Relaxed structures: Ta2CSi

In Ta2CSi, every Ta atom was replaced by V, Zr, Nb or W. Each began in the structure of Ta2CSi, and the atoms and the lattice relaxed within its symmetry.

Ta2CSi (R-3m), unstable to distortion according to a learned potential, relaxed in PBEsol (Quantum ESPRESSO):
{"group": "R-3m", "cell": {"a": 3.108, "c": 19.759}, "sites": [["C", "3b", 0, 0, 0.5], ["Si", "3a", 0, 0, 0], ["Ta", "6c", 0, 0, 0.2273]]}

Ta2CSi (R-3m), unstable to distortion according to a learned potential, relaxed in revPBE (VASP):
{"group": "R-3m", "cell": {"a": 3.158, "c": 19.883}, "sites": [["C", "3b", 0, 0, 0.5], ["Si", "3a", 0, 0, 0], ["Ta", "6c", 0, 0, 0.2272]]}

Ta2CSi (R-3m), unstable to distortion according to a learned potential, relaxed in PBE (CP2K):
{"group": "R-3m", "cell": {"a": 3.135, "c": 19.817}, "sites": [["C", "3b", 0, 0, 0.5], ["Si", "3a", 0, 0, 0], ["Ta", "6c", 0, 0, 0.2269]]}

V2CSi (R-3m), relaxed in revPBE (VASP):
{"group": "R-3m", "cell": {"a": 2.912, "c": 19.208}, "sites": [["C", "3b", 0, 0, 0.5], ["Si", "3a", 0, 0, 0], ["V", "6c", 0, 0, 0.2249]]}

V2CSi (R-3m), relaxed in PBE (CP2K):
{"group": "R-3m", "cell": {"a": 2.901, "c": 19.077}, "sites": [["C", "3b", 0, 0, 0.5], ["Si", "3a", 0, 0, 0], ["V", "6c", 0, 0, 0.2248]]}

Zr2CSi (R-3m), unstable to distortion according to a learned potential, relaxed in revPBE (VASP):
{"group": "R-3m", "cell": {"a": 3.358, "c": 20.154}, "sites": [["C", "3b", 0, 0, 0.5], ["Si", "3a", 0, 0, 0], ["Zr", "6c", 0, 0, 0.2308]]}

Zr2CSi (R-3m), unstable to distortion according to a learned potential, relaxed in PBE (CP2K):
{"group": "R-3m", "cell": {"a": 3.342, "c": 20.037}, "sites": [["C", "3b", 0, 0, 0.5], ["Si", "3a", 0, 0, 0], ["Zr", "6c", 0, 0, 0.2308]]}

Nb2CSi (R-3m), unstable to distortion according to a learned potential, relaxed in revPBE (VASP):
{"group": "R-3m", "cell": {"a": 3.208, "c": 19.597}, "sites": [["C", "3b", 0, 0, 0.5], ["Nb", "6c", 0, 0, 0.2275], ["Si", "3a", 0, 0, 0]]}

Nb2CSi (R-3m), unstable to distortion according to a learned potential, relaxed in PBE (CP2K):
{"group": "R-3m", "cell": {"a": 3.189, "c": 19.426}, "sites": [["C", "3b", 0, 0, 0.5], ["Nb", "6c", 0, 0, 0.2274], ["Si", "3a", 0, 0, 0]]}

W2CSi (R-3m), unstable to distortion according to a learned potential, relaxed in revPBE (VASP):
{"group": "R-3m", "cell": {"a": 2.984, "c": 20.256}, "sites": [["C", "3b", 0, 0, 0.5], ["Si", "3a", 0, 0, 0], ["W", "6c", 0, 0, 0.2285]]}

W2CSi (R-3m), unstable to distortion according to a learned potential, relaxed in PBE (CP2K):
{"group": "R-3m", "cell": {"a": 2.981, "c": 20.089}, "sites": [["C", "3b", 0, 0, 0.5], ["Si", "3a", 0, 0, 0], ["W", "6c", 0, 0, 0.2279]]}

W2CSi (R-3m), held on the lattice of Ta2CSi, relaxed in PBEsol (Quantum ESPRESSO):
{"group": "R-3m", "cell": {"a": 3.108, "c": 19.758}, "sites": [["C", "3b", 0, 0, 0.5], ["Si", "3a", 0, 0, 0], ["W", "6c", 0, 0, 0.2251]]}

W2CSi (R-3m), held on the lattice of Ta2CSi, relaxed in revPBE (VASP):
{"group": "R-3m", "cell": {"a": 3.158, "c": 19.884}, "sites": [["C", "3b", 0, 0, 0.5], ["Si", "3a", 0, 0, 0], ["W", "6c", 0, 0, 0.2246]]}

W2CSi (R-3m), held on the lattice of Ta2CSi, relaxed in PBE (CP2K):
{"group": "R-3m", "cell": {"a": 3.134, "c": 19.821}, "sites": [["C", "3b", 0, 0, 0.5], ["Si", "3a", 0, 0, 0], ["W", "6c", 0, 0, 0.2246]]}
